Relaxed structures: Sn2SiGeO8

In Sn2SiGeO8, every Sn atom was replaced by Ti or Zr. Each began in the structure of Sn2SiGeO8, and the atoms and the lattice relaxed within its symmetry.

Sn2SiGeO8 (I-4m2), relaxed in r2SCAN (our DFT code):
{"group": "I-4m2", "cell": {"a": 6.518, "c": 6.21}, "sites": [["Ge", "2b", 0, 0, 0.5], ["O", "8i", 0, 0.1904, 0.3039], ["O", "8i", 0, 0.3148, 0.9277], ["Si", "2d", 0, 0.5, 0.75], ["Sn", "2a", 0, 0, 0], ["Sn", "2c", 0, 0.5, 0.25]]}

Ti2SiGeO8 (I-4m2), relaxed in LDA (SIESTA):
{"group": "I-4m2", "cell": {"a": 6.277, "c": 6.013}, "sites": [["Ge", "2b", 0, 0, 0.5], ["O", "8i", 0, 0.1943, 0.2945], ["O", "8i", 0, 0.3108, 0.9348], ["Si", "2d", 0, 0.5, 0.75], ["Ti", "2a", 0, 0, 0], ["Ti", "2c", 0, 0.5, 0.25]]}

Ti2SiGeO8 (I-4m2), held on the lattice of Sn2SiGeO8, relaxed in r2SCAN (our DFT code):
{"group": "I-4m2", "cell": {"a": 6.518, "c": 6.209}, "sites": [["Ge", "2b", 0, 0, 0.5], ["O", "8i", 0, 0.1941, 0.3016], ["O", "8i", 0, 0.3118, 0.9294], ["Si", "2d", 0, 0.5, 0.75], ["Ti", "2a", 0, 0, 0], ["Ti", "2c", 0, 0.5, 0.25]]}

Ti2SiGeO8 (I-4m2), held on the lattice of Sn2SiGeO8, relaxed in PBEsol (our DFT code):
{"group": "I-4m2", "cell": {"a": 6.541, "c": 6.223}, "sites": [["Ge", "2b", 0, 0, 0.5], ["O", "8i", 0, 0.1928, 0.298], ["O", "8i", 0, 0.3129, 0.9324], ["Si", "2d", 0, 0.5, 0.75], ["Ti", "2a", 0, 0, 0], ["Ti", "2c", 0, 0.5, 0.25]]}

Ti2SiGeO8 (I-4m2), held on the lattice of Sn2SiGeO8, relaxed in r2SCAN+D3(BJ)-ATM (our DFT code):
{"group": "I-4m2", "cell": {"a": 6.505, "c": 6.202}, "sites": [["Ge", "2b", 0, 0, 0.5], ["O", "8i", 0, 0.1942, 0.3016], ["O", "8i", 0, 0.3116, 0.9294], ["Si", "2d", 0, 0.5, 0.75], ["Ti", "2a", 0, 0, 0], ["Ti", "2c", 0, 0.5, 0.25]]}

Ti2SiGeO8 (I-4m2), held on the lattice of Sn2SiGeO8, relaxed in LDA (SIESTA):
{"group": "I-4m2", "cell": {"a": 6.506, "c": 6.222}, "sites": [["Ge", "2b", 0, 0, 0.5], ["O", "8i", 0, 0.1921, 0.2945], ["O", "8i", 0, 0.3137, 0.9341], ["Si", "2d", 0, 0.5, 0.75], ["Ti", "2a", 0, 0, 0], ["Ti", "2c", 0, 0.5, 0.25]]}
